Triclinic Mo3Mn2Al6 from first principles

The starting structure is that of Mo3Al8 (C2/m), with the Al on one of its sites replaced by Mn.

VASP relaxed the atoms and the lattice in PBE, with PBE PAW potentials (Al, Mn_pv, Mo_pv), a 520 eV cutoff, Gaussian smearing of 0.1 eV and 6×4×3 k-points along the computed cell's own vectors. The spins are collinear and spin–orbit coupling is left out, so no moment has an orbital part. An atom's moment is the part within a sphere round it, so the atoms' moments needn't add up to the cell's. In a test, such moments on V to Ni lay typically 0.2 to 0.4 μB from measured ordered moments. In a test, a search of spin orders like the one below ended with antiparallel spins for three in four known antiferromagnets, and with parallel ones for seven in eight ferromagnets.

Computing times, on virtual CPUs of a shared Intel Xeon server
Method | k-points | Work | Runs | Total CPU time
PBE (VASP) | 6×4×3 | 1 cell of 22 atoms, relaxed | 16 | 20 h
A total includes any relaxation, mostly from another method's geometry, and further runs for band edges, spin states, other properties or references, whose cells and meshes can differ.

The relaxed crystal lies within 0.1 Å of the higher symmetry C2/m. In a test of crystals so near a higher symmetry, about one in twenty had stopped over 1 meV per atom short of its minimum. The PBE formation energy is against the pure elements, each relaxed by the same method, and has no fitted corrections. In a test on known compounds, such values lay typically 0.05 eV per atom from measured enthalpies, and over 0.18 in one case of ten. It doesn't show whether the crystal is stable against other compounds.

The crystal is triclinic (P-1). Its 22-atom cell in POSCAR format:
Mo3Mn2Al6
1.0
4.4761 -1.9012 -0.1735
4.4697 5.6876 -0.1705
2.2501 -1.8952 9.5491
Al Mn Mo
12 4 6
Direct
0.4964 0.136 0.9116
0.0036 0.364 0.0884
0.0072 0.0921 0.2675
0.4928 0.4079 0.7325
0.9947 0.1815 0.5494
0.5053 0.3185 0.4506
0.9964 0.636 0.9116
0.5036 0.864 0.0884
0.5072 0.5921 0.2675
0.9928 0.9079 0.7325
0.4947 0.6815 0.5494
0.0053 0.8185 0.4506
0.4993 0.2301 0.1855
0.0007 0.2699 0.8145
0.9993 0.7301 0.1855
0.5007 0.7699 0.8145
0 0 0
0.4954 0.0435 0.6372
0.0046 0.4565 0.3628
0.5 0.5 0
0.9954 0.5435 0.6372
0.5046 0.9565 0.3628

Spin moments in μB, in the same order of atoms:
PBE: 0.00 0.00 0.00 0.00 0.01 −0.01 0.00 0.00 0.00 0.00 −0.01 0.01 3.00 −3.00 −3.00 3.00 0.04 −0.02 0.02 −0.04 0.02 −0.02

Property | Method and value
Net spin moment of the 22-atom cell | PBE gives 0.00 μB
Formation energy | PBE gives −0.141 eV/atom
Volume | PBE gives 14.87 Å³ per atom

In PBE the state given has antiparallel spins that cancel, and no gap or one of under 0.1 eV. Its spins started with sizes of 4 μB on Mn. The cell was doubled to hold this order. The crystal was first relaxed from a start with parallel spins, and two other patterns of signs were then tried at that geometry. The lower lay 61 meV per atom of Mn below the first state, so it was relaxed in its turn and is the one given. The first had parallel spins, with a net moment of 11.41 μB for this cell. An order that wasn't tried may lie lower. The relaxation kept the symmetry of the atoms and their starting spins. Any distortions of under 0.02 Å were then averaged out. The crystal started in the space group C2/m and ended in P-1. That change may belong to this one state at 0 K, and need not be seen in a sample.